Relaxed structures: LaNiBN

Biaxial strain was applied to LaNiBN in the (100) plane. Positive strain is tensile. The atoms and the rest of the lattice relaxed, so that the only stress is the imposed one.

LaNiBN (P4/nmm), relaxed in PBE (GPAW):
{"group": "P4/nmm", "origin": 2, "cell": {"a": 3.74, "c": 7.498}, "sites": [["B", "2c", 0.25, 0.25, 0.3562], ["La", "2c", 0.25, 0.25, 0.824], ["N", "2c", 0.25, 0.25, 0.1629], ["Ni", "2b", 0.25, 0.75, 0.5]]}

LaNiBN (P4/nmm), relaxed in PBEsol (VASP):
{"group": "P4/nmm", "origin": 2, "cell": {"a": 3.716, "c": 7.321}, "sites": [["B", "2c", 0.25, 0.25, 0.3617], ["La", "2c", 0.25, 0.25, 0.8228], ["N", "2c", 0.25, 0.25, 0.1639], ["Ni", "2b", 0.25, 0.75, 0.5]]}

LaNiBN (P4/nmm), -1.5% biaxial strain in the (100) plane, relaxed in PBE (GPAW):
{"group": "Pmmn", "origin": 2, "cell": {"a": 3.685, "b": 3.798, "c": 7.384}, "sites": [["B", "2b", 0.25, 0.75, 0.6412], ["La", "2b", 0.25, 0.75, 0.1769], ["N", "2b", 0.25, 0.75, 0.8369], ["Ni", "2a", 0.25, 0.25, 0.5008]]}

LaNiBN (P4/nmm), +1.5% biaxial strain in the (100) plane, relaxed in PBE (GPAW):
{"group": "Pmmn", "origin": 2, "cell": {"a": 3.683, "b": 3.797, "c": 7.609}, "sites": [["B", "2b", 0.25, 0.75, 0.6464], ["La", "2b", 0.25, 0.75, 0.1754], ["N", "2b", 0.25, 0.75, 0.837], ["Ni", "2a", 0.25, 0.25, 0.5004]]}

LaNiBN (P4/nmm), +3% biaxial strain in the (100) plane, relaxed in PBE (GPAW):
{"group": "Pmmn", "origin": 2, "cell": {"a": 3.622, "b": 3.853, "c": 7.722}, "sites": [["B", "2b", 0.25, 0.75, 0.6494], ["La", "2b", 0.25, 0.75, 0.1747], ["N", "2b", 0.25, 0.75, 0.8372], ["Ni", "2a", 0.25, 0.25, 0.5004]]}

LaNiBN (P4/nmm), +3% biaxial strain in the (100) plane, relaxed in PBEsol (VASP):
{"group": "Pmmn", "origin": 2, "cell": {"a": 3.594, "b": 3.827, "c": 7.542}, "sites": [["B", "2b", 0.25, 0.75, 0.6451], ["La", "2b", 0.25, 0.75, 0.1748], ["N", "2b", 0.25, 0.75, 0.8374], ["Ni", "2a", 0.25, 0.25, 0.5014]]}

LaNiBN (P4/nmm), +3% biaxial strain in the (100) plane, other dimensions held, relaxed in PBE (GPAW):
{"group": "Pmmn", "origin": 2, "cell": {"a": 3.741, "b": 3.853, "c": 7.722}, "sites": [["B", "2b", 0.25, 0.75, 0.6479], ["La", "2b", 0.25, 0.75, 0.1761], ["N", "2b", 0.25, 0.75, 0.8358], ["Ni", "2a", 0.25, 0.25, 0.5]]}
